Relaxed structures: Be2Hf

In Be2Hf, one Hf atom in 12 was replaced by Sc, Ti or Nb. All runs used one cell of 36 atoms, in which the atoms and the lattice relaxed.

Be2Hf (P6/mmm), relaxed in HSE06:
{"group": "P6/mmm", "cell": {"a": 3.79, "c": 3.16}, "sites": [["Be", "2d", "1/3", "2/3", 0.5], ["Hf", "1a", 0, 0, 0]]}

Sc substituting for Hf in Be2Hf (P6/mmm), 1 in 12, relaxed in r2SCAN:
{"group": "P6/mmm", "cell": {"a": 7.578, "c": 9.501}, "sites": [["Be", "2d", "1/3", "2/3", 0.5], ["Be", "4h", "1/3", "2/3", 0.1642], ["Be", "6m", 0.167, 0.334, 0.5], ["Be", "12o", 0.1672, 0.3344, 0.1712], ["Hf", "2e", 0, 0, 0.3356], ["Hf", "3f", 0, 0.5, 0], ["Hf", "6i", 0, 0.5, 0.3329], ["Sc", "1a", 0, 0, 0]]}

Sc substituting for Hf in Be2Hf (P6/mmm), 1 in 12, relaxed in PBEsol:
{"group": "P6/mmm", "cell": {"a": 7.542, "c": 9.418}, "sites": [["Be", "2d", "1/3", "2/3", 0.5], ["Be", "4h", "1/3", "2/3", 0.1638], ["Be", "6m", 0.167, 0.3339, 0.5], ["Be", "12o", 0.1672, 0.3344, 0.1712], ["Hf", "2e", 0, 0, 0.3356], ["Hf", "3f", 0, 0.5, 0], ["Hf", "6i", 0, 0.5, 0.3329], ["Sc", "1a", 0, 0, 0]]}

Sc substituting for Hf in Be2Hf (P6/mmm), 1 in 12, relaxed in HSE06:
{"group": "P6/mmm", "cell": {"a": 7.59, "c": 9.498}, "sites": [["Be", "2d", "1/3", "2/3", 0.5], ["Be", "4h", "1/3", "2/3", 0.1637], ["Be", "6m", 0.167, 0.334, 0.5], ["Be", "12o", 0.1672, 0.3343, 0.1719], ["Hf", "2e", 0, 0, 0.3359], ["Hf", "3f", 0, 0.5, 0], ["Hf", "6i", 0, 0.5, 0.3327], ["Sc", "1a", 0, 0, 0]]}

Ti substituting for Hf in Be2Hf (P6/mmm), 1 in 12, relaxed in r2SCAN:
{"group": "P6/mmm", "cell": {"a": 7.554, "c": 9.422}, "sites": [["Be", "2d", "1/3", "2/3", 0.5], ["Be", "4h", "1/3", "2/3", 0.1637], ["Be", "6m", 0.1664, 0.3327, 0.5], ["Be", "12o", 0.1652, 0.3303, 0.1604], ["Hf", "2e", 0, 0, 0.3307], ["Hf", "3f", 0, 0.5, 0], ["Hf", "6i", 0, 0.5, 0.3321], ["Ti", "1a", 0, 0, 0]]}

Ti substituting for Hf in Be2Hf (P6/mmm), 1 in 12, relaxed in PBEsol:
{"group": "P6/mmm", "cell": {"a": 7.52, "c": 9.341}, "sites": [["Be", "2d", "1/3", "2/3", 0.5], ["Be", "4h", "1/3", "2/3", 0.164], ["Be", "6m", 0.1663, 0.3327, 0.5], ["Be", "12o", 0.1651, 0.3303, 0.1603], ["Hf", "2e", 0, 0, 0.3307], ["Hf", "3f", 0, 0.5, 0], ["Hf", "6i", 0, 0.5, 0.3321], ["Ti", "1a", 0, 0, 0]]}

Ti substituting for Hf in Be2Hf (P6/mmm), 1 in 12, relaxed in HSE06:
{"group": "P6/mmm", "cell": {"a": 7.569, "c": 9.404}, "sites": [["Be", "2d", "1/3", "2/3", 0.5], ["Be", "4h", "1/3", "2/3", 0.1634], ["Be", "6m", 0.1663, 0.3325, 0.5], ["Be", "12o", 0.165, 0.33, 0.1596], ["Hf", "2e", 0, 0, 0.33], ["Hf", "3f", 0, 0.5, 0], ["Hf", "6i", 0, 0.5, 0.3321], ["Ti", "1a", 0, 0, 0]]}

Nb substituting for Hf in Be2Hf (P6/mmm), 1 in 12, relaxed in r2SCAN:
{"group": "P6/mmm", "cell": {"a": 7.546, "c": 9.44}, "sites": [["Be", "2d", "1/3", "2/3", 0.5], ["Be", "4h", "1/3", "2/3", 0.1655], ["Be", "6m", 0.1663, 0.3325, 0.5], ["Be", "12o", 0.1653, 0.3306, 0.1601], ["Hf", "2e", 0, 0, 0.3301], ["Hf", "3f", 0, 0.5, 0], ["Hf", "6i", 0, 0.5, 0.333], ["Nb", "1a", 0, 0, 0]]}

Nb substituting for Hf in Be2Hf (P6/mmm), 1 in 12, relaxed in PBEsol:
{"group": "P6/mmm", "cell": {"a": 7.511, "c": 9.363}, "sites": [["Be", "2d", "1/3", "2/3", 0.5], ["Be", "4h", "1/3", "2/3", 0.1657], ["Be", "6m", 0.1663, 0.3325, 0.5], ["Be", "12o", 0.1653, 0.3306, 0.1598], ["Hf", "2e", 0, 0, 0.33], ["Hf", "3f", 0, 0.5, 0], ["Hf", "6i", 0, 0.5, 0.333], ["Nb", "1a", 0, 0, 0]]}

Nb substituting for Hf in Be2Hf (P6/mmm), 1 in 12, relaxed in HSE06:
{"group": "P6/mmm", "cell": {"a": 7.562, "c": 9.419}, "sites": [["Be", "2d", "1/3", "2/3", 0.5], ["Be", "4h", "1/3", "2/3", 0.1653], ["Be", "6m", 0.1661, 0.3321, 0.5], ["Be", "12o", 0.1652, 0.3303, 0.1587], ["Hf", "2e", 0, 0, 0.3288], ["Hf", "3f", 0, 0.5, 0], ["Hf", "6i", 0, 0.5, 0.3331], ["Nb", "1a", 0, 0, 0]]}
